Crystal record: BaAg2Sn (R-3m)

This crystal was modelled from BaAu2Sn (R-3m) by replacing Au by Ag.

The geometry is from r2SCAN (our DFT code, 500 eV cutoff) under symmetry constraints. Values from the hybrid HSE06 (our DFT code) follow a separate relaxation.

Computing times, on virtual CPUs of a shared AMD EPYC server
Method | k-points | One run
r2SCAN (our DFT code) | 10×10×10 | 70 s on 1 CPU
MS-PBEl (VASP) | 10×10×10 | not given
r2SCAN+SOC (our DFT code) | 10×10×10 | 57 s on 2 CPUs
HSE06 (our DFT code) | 8×8×8 | 37 s on 6 CPUs
One run is the wall time to compute the 4-atom cell from scratch, at fixed geometry with those k-points, plus any analysis of its bands, orbitals and charges, which differs between methods.

The plasma energy is the unscreened one, from the bands' slopes on the Fermi surface, which was sampled on a fine grid of its own, and not on the k-mesh. It is not the plasmon's energy, which is shifted by transitions between bands. Among metals that have been measured, Drude fits to optical data mostly come within 10% of such values for simple and noble metals. They are up to about 40% lower for transition metals and their compounds, and lower still for strongly correlated ones. The mean over directions is a root mean square, and can be far from the value in any one direction: here the values in the basal plane and along c differ by a factor of up to 2.2. The resistivity is only the part that phonons cause in a perfect, ordered crystal, by the Boltzmann equation with harmonic phonons and no thermal expansion. In tests, half of 74 compounds measured 1.1 to 2 times r2SCAN's value, or 1.2 to 2.1 times PBEsol's, in part from their defects. A quarter measured more, carbides often several times as much, and a few about a third less than was computed. The mean over directions is the inverse of the mean conductivity, and is near a polycrystal's value. HSE06 tends to make a metal's bands too wide and its moments too large, so a GGA is often nearer to measurement.

Formation energy (eV/atom): r2SCAN gives −0.359, HSE06 gives −0.368
Volume per atom (Å³): r2SCAN gives 28.60, HSE06 gives 29.03
Resistivity from phonons at 300 K (mean over directions), in μΩ cm: r2SCAN gives 33.0
Drude plasma energy (mean over directions), in eV: r2SCAN gives 4.06

It has no band gap in r2SCAN. It has none in HSE06 either.

At 0 K, r2SCAN finds no imaginary vibration in a supercell of 256 atoms.

The crystal is trigonal (R-3m). Its primitive cell in extended XYZ format, in Å:
4
Lattice="-2.4268 4.2033 0 2.4268 4.2033 0 -2.4268 -1.4011 -5.6069" pbc="T T T"
Sn -2.427 1.401 -2.803
Ba 0 0 0
Ag 0 2.802 -2.264
Ag -2.427 4.203 -3.343